Relaxed structures: PbSnSeTe

Films of PbSnSeTe with (11-20) faces were cut to different thicknesses. Each has the bulk's composition, and bare surfaces. The in-plane lattice was held at the bulk's, and all atoms relaxed.

PbSnSeTe (R3m), relaxed in PBE (GPAW):
{"group": "R3m", "cell": {"a": 4.454, "c": 21.92}, "sites": [["Pb", "3a", 0, 0, 0.742], ["Se", "3a", 0, 0, 0.0001], ["Sn", "3a", 0, 0, 0.2531], ["Te", "3a", 0, 0, 0.5048]]}

The (11-20) surface of PbSnSeTe (R3m), 4.5 Å film, relaxed in PBE (GPAW):
8
Lattice="7.745 0.0017 0 -2.5632 7.2765 0 0 0 15.2318" pbc="T T F"
Te 3.892 0.051 6.498
Pb 1.252 1.848 6.693
Sn 3.997 5.392 6.718
Se 6.377 3.629 6.806
Se 5.095 7.267 8.426
Sn 5.279 1.754 8.513
Pb -0.029 5.486 8.539
Te 2.61 3.689 8.734
